Relaxed structures: Au3Cu2

Films of Au3Cu2 with (110) faces were cut to different thicknesses. Each has the bulk's composition, and bare surfaces. Indices refer to the conventional cell of the ordered crystal (I4/mmm). On the cubic axes of the simpler crystal in which Cu and Au aren't told apart, (110) is of the type {100}. The in-plane lattice was held at the bulk's, and all atoms relaxed.

Au3Cu2 (I4/mmm), relaxed in PBEsol:
{"group": "I4/mmm", "cell": {"a": 2.846, "c": 18.244}, "sites": [["Au", "2a", 0, 0, 0], ["Au", "4e", 0, 0, 0.1918], ["Cu", "4e", 0, 0, 0.4036]]}

The (110) surface of Au3Cu2 (I4/mmm), 4.0 Å film, relaxed in r2SCAN:
10
Lattice="4.0646 0 0 -2.0323 9.1689 0 0 0 14.9894" pbc="T T F"
Au 2.032 0 6.448
Au 2.032 3.556 6.43
Au 0 5.613 6.43
Cu 0 1.802 6.643
Cu 2.032 7.367 6.643
Cu 2.032 1.802 8.347
Cu 0 7.367 8.347
Au 0 0 8.542
Au 0 3.556 8.559
Au 2.032 5.613 8.559

The (110) surface of Au3Cu2 (I4/mmm), 4.0 Å film, relaxed in PBEsol:
10
Lattice="4.0251 0 0 -2.0125 9.1231 0 0 0 14.9894" pbc="T T F"
Au 2.013 0 6.461
Au 2.013 3.545 6.457
Au 0 5.578 6.457
Cu 0 1.785 6.634
Cu 2.013 7.338 6.634
Cu 2.013 1.785 8.356
Cu 0 7.338 8.356
Au 0 0 8.528
Au 0 3.545 8.532
Au 2.013 5.578 8.532

The (110) surface of Au3Cu2 (I4/mmm), 6.0 Å film, relaxed in r2SCAN:
15
Lattice="4.0646 0 0 -2.0323 9.1689 0 0 0 16.9788" pbc="T T F"
Au 2.032 0 6.474
Au 2.032 3.5 6.454
Au 0 5.668 6.454
Cu 0 1.769 6.56
Cu 2.032 7.4 6.56
Au 0 0 8.489
Cu 2.032 1.781 8.489
Au 0 3.542 8.489
Au 2.032 5.627 8.489
Cu 0 7.388 8.489
Cu 0 1.769 10.419
Cu 2.032 7.4 10.419
Au 2.032 0 10.505
Au 2.032 3.5 10.525
Au 0 5.668 10.525

The (110) surface of Au3Cu2 (I4/mmm), 6.0 Å film, relaxed in PBEsol:
15
Lattice="4.0251 0 0 -2.0125 9.1231 0 0 0 16.9788" pbc="T T F"
Au 2.013 0 6.5
Au 2.013 3.507 6.477
Au 0 5.616 6.477
Cu 0 1.767 6.573
Cu 2.013 7.356 6.573
Au 0 0 8.489
Cu 2.013 1.776 8.489
Au 0 3.532 8.489
Au 2.013 5.591 8.489
Cu 0 7.347 8.489
Cu 0 1.767 10.406
Cu 2.013 7.356 10.406
Au 2.013 0 10.479
Au 2.013 3.507 10.501
Au 0 5.616 10.501

The (110) surface of Au3Cu2 (I4/mmm), 8.0 Å film, relaxed in r2SCAN:
20
Lattice="4.0646 0 0 -2.0323 9.1689 0 0 0 18.9682" pbc="T T F"
Au 2.032 0 6.433
Au 2.032 3.513 6.43
Au 0 5.656 6.43
Cu 0 1.749 6.527
Cu 2.032 7.42 6.527
Cu 2.032 1.771 8.426
Cu 0 7.398 8.426
Au 0 0 8.498
Au 0 3.508 8.474
Au 2.032 5.661 8.474
Au 2.032 0 10.47
Cu 0 1.771 10.542
Au 2.032 3.508 10.494
Au 0 5.661 10.494
Cu 2.032 7.398 10.542
Cu 2.032 1.749 12.441
Cu 0 7.42 12.441
Au 0 0 12.535
Au 0 3.513 12.538
Au 2.032 5.656 12.538

The (110) surface of Au3Cu2 (I4/mmm), 8.0 Å film, relaxed in PBEsol:
20
Lattice="4.0251 0 0 -2.0125 9.1231 0 0 0 18.9682" pbc="T T F"
Au 2.013 0 6.471
Au 2.013 3.517 6.462
Au 0 5.606 6.462
Cu 0 1.751 6.55
Cu 2.013 7.372 6.55
Cu 2.013 1.767 8.441
Cu 0 7.356 8.441
Au 0 0 8.502
Au 0 3.505 8.482
Au 2.013 5.618 8.482
Au 2.013 0 10.466
Cu 0 1.767 10.528
Au 2.013 3.505 10.487
Au 0 5.618 10.487
Cu 2.013 7.356 10.528
Cu 2.013 1.751 12.418
Cu 0 7.372 12.418
Au 0 0 12.497
Au 0 3.517 12.506
Au 2.013 5.606 12.506
